Magnetic moments of K3BiMn2O6 (Fddd)

The starting structure is that of Na3Ca2BiO6 (Fddd), with Ca replaced by Mn, and Na replaced by K.

VASP relaxed the atoms and the lattice in PBE+U, with PBE PAW potentials (O, K_sv, Mn_pv, Bi), a 520 eV cutoff, Gaussian smearing of 0.05 eV, U = 3.9 eV on Mn d and 4×4×4 k-points along the computed cell's own vectors. r2SCAN was run once at that geometry, with no U, from the same starting spins. The spins are collinear and spin–orbit coupling is left out, so no moment has an orbital part. An atom's moment is the part within a sphere round it, so the atoms' moments needn't add up to the cell's. In a test, such moments on V to Ni lay typically 0.2 to 0.4 μB from measured ordered moments. In a test, a search of spin orders like the one below ended with antiparallel spins for three in four known antiferromagnets, and with parallel ones for seven in eight ferromagnets.

Computing times, on virtual CPUs of a shared Intel Xeon server
Method | k-points | Work | Runs | Total CPU time
PBE+U (VASP) | 4×4×4 | 1 cell of 24 atoms, relaxed | 6 | 3.2 h
r2SCAN (VASP) | 4×4×4 | 1 cell of 24 atoms, fixed geometry | 1 | 72 min
A total includes any relaxation, mostly from another method's geometry, and further runs for band edges, spin states, other properties or references, whose cells and meshes can differ.

A machine-learned potential finds that the relaxed structure, once disturbed, distorts and gains about 6 meV per atom or more. The PBE+U formation energy is against the pure elements, each relaxed by the same method but with no U on Mn. It includes the fitted corrections of Wang et al. (2021) that the Materials Project uses: −0.687 eV for each O and −1.668 eV for each Mn. In a test on known compounds, such values lay typically 0.05 eV per atom from measured enthalpies, and over 0.18 in one case of ten. It doesn't show whether the crystal is stable against other compounds.

The crystal is orthorhombic (Fddd). Its 24-atom cell in extended XYZ format, in Å:
24
Lattice="3.6464 4.8181 0 -3.6464 4.8181 0 3.6464 0 10.2585" pbc="T T T"
O 0.35 2.163 3.511
O 3.297 2.163 6.748
O 3.996 7.474 6.748
O 5.819 5.065 8.64
O 0 2.16 0
O 2.173 4.572 1.619
O 1.823 0.249 5.129
O 1.823 4.569 5.129
O 1.473 4.572 8.64
O -2.173 5.065 1.619
O -0.35 7.474 3.511
O 0 7.476 0
K 1.823 7.227 1.856
K 1.823 7.227 8.402
K 0 4.818 3.273
K 3.646 4.818 6.985
K 0 4.818 0
K 1.823 7.227 5.129
Mn 1.823 2.409 1.752
Mn 0 4.818 6.881
Mn 1.823 2.409 8.506
Mn 3.646 4.818 3.377
Bi 1.823 2.409 5.129
Bi 0 0 0

Spin moments in μB, in the same order of atoms:
PBE+U: 0.02 −0.02 −0.02 −0.02 0.00 0.02 0.00 0.00 −0.02 0.02 0.02 0.00 0.00 0.00 0.00 0.00 0.00 0.00 4.61 −4.61 −4.61 4.61 0.00 0.00
r2SCAN: 0.04 −0.04 −0.04 −0.04 0.00 0.04 0.00 0.00 −0.04 0.04 0.04 0.00 0.00 0.00 0.00 0.00 0.00 0.00 4.52 −4.52 −4.52 4.52 0.00 0.00

Net spin moment of the 24-atom cell: PBE+U gives 0.00 μB, r2SCAN gives 0.00 μB
Formation energy: PBE+U gives −1.721 eV/atom
Volume: PBE+U gives 15.02 Å³ per atom

In PBE+U the state given has antiparallel spins that cancel, and a gap at the computed k-points. Its spins started with sizes of 5 μB on Mn. The crystal was first relaxed from a start with parallel spins, and two other patterns of signs were then tried at that geometry. The lower lay 6 meV per atom of Mn below the first state, so it was relaxed in its turn and is the one given. The first had parallel spins, with a net moment of 20.00 μB for this cell. So small a difference leaves the true order open. The relaxation kept the symmetry of the atoms and their starting spins. Any distortions of under 0.02 Å were then averaged out.